Cubic ZnNiP from first principles

This crystal was modelled from CuNiP (F-43m) by replacing Cu by Zn.

How was it computed?
The geometry is from r2SCAN (our DFT code, 500 eV cutoff) under symmetry constraints. Values from PBEsol (our DFT code) follow a separate relaxation.

Computing times, on virtual CPUs of a shared AMD EPYC server
Method | k-points | One run
r2SCAN (our DFT code) | 11×11×11 | 22 s on 1 CPU
PBEsol (our DFT code) | 11×11×11 | 16 s on 1 CPU
LAK (VASP) | 11×11×11 | not given
HSE06 (our DFT code) | 9×9×9 | 38 s on 2 CPUs
RPA@r2SCAN (VASP) | n/a | not given
PBEsol+DMFT (w2dynamics) | 20×20×20 | not given
One run is the wall time to compute the 3-atom cell from scratch, at fixed geometry with those k-points, plus any analysis of its bands, orbitals and charges, which differs between methods. The RPA's time for a cell covers about twenty starts of its program, on the primitive cell and several k-meshes, which count as one run. DMFT's k-points and times are for primitive cells, which can have fewer atoms, and one run covers its bands and all the iterations of its loop.

The properties listed below are for a state with no moment on Ni. The formation energy's elemental references include orthorhombic P. The plasma energy is the unscreened one, from the bands' slopes on the Fermi surface, which was sampled on a fine grid of its own, and not on the k-mesh. It is not the plasmon's energy, which is shifted by transitions between bands. Among metals that have been measured, Drude fits to optical data mostly come within 10% of such values for simple and noble metals. They are up to about 40% lower for transition metals and their compounds, and lower still for strongly correlated ones. The resistivity is only the part that phonons cause in a perfect, ordered crystal, by the Boltzmann equation with harmonic phonons and no thermal expansion. In tests, half of 74 compounds measured 1.1 to 2 times r2SCAN's value, or 1.2 to 2.1 times PBEsol's, in part from their defects. A quarter measured more, carbides often several times as much, and a few about a third less than was computed.

What does the calculation predict?
Property | r2SCAN | PBEsol
Formation energy (eV/atom) | −0.201 | −0.207
Volume per atom (Å³) | 13.58 | 13.36
Resistivity from phonons at 300 K (mean over directions), in μΩ cm | 19.7 | 16.2
Drude plasma energy (mean over directions), in eV | 5.92 | 5.99

It has no band gap in r2SCAN, and the states at the Fermi level are mainly Ni d and P p. It has none in HSE06 either. Dynamical mean-field theory (PBEsol+DMFT in w2dynamics; U = 8.5 eV and J = 0.93 eV on Ni d; a static U of 2 eV on P p) describes the paramagnet at 600 K. Such results depend on U and J, and some true Mott insulators stay metals. The paramagnet is a Fermi liquid. It has a mass enhancement of 1.4 and no large unscreened d moment.

What is known of its stability?
At 0 K, r2SCAN finds no imaginary vibration in a supercell of 192 atoms. The RPA's numerical error is about 5 meV per atom in a crystal with a clear gap and 15 in one without, or at times three times that, so it doesn't resolve smaller differences. Its formation energies count from magnetic elements whose own energies can be 0.1 to 0.2 eV per atom off. In RPA@r2SCAN (VASP), at the r2SCAN geometry, this crystal's formation energy from the elements is −0.146 eV/atom.

Where are the atoms?
The crystal is cubic (F-43m). Its primitive cell in extended XYZ format, in Å:
3
Lattice="0 2.7311 2.7311 2.7311 0 2.7311 2.7311 2.7311 0" pbc="T T T"
P 4.097 4.097 4.097
Ni 0 0 0
Zn 2.731 2.731 2.731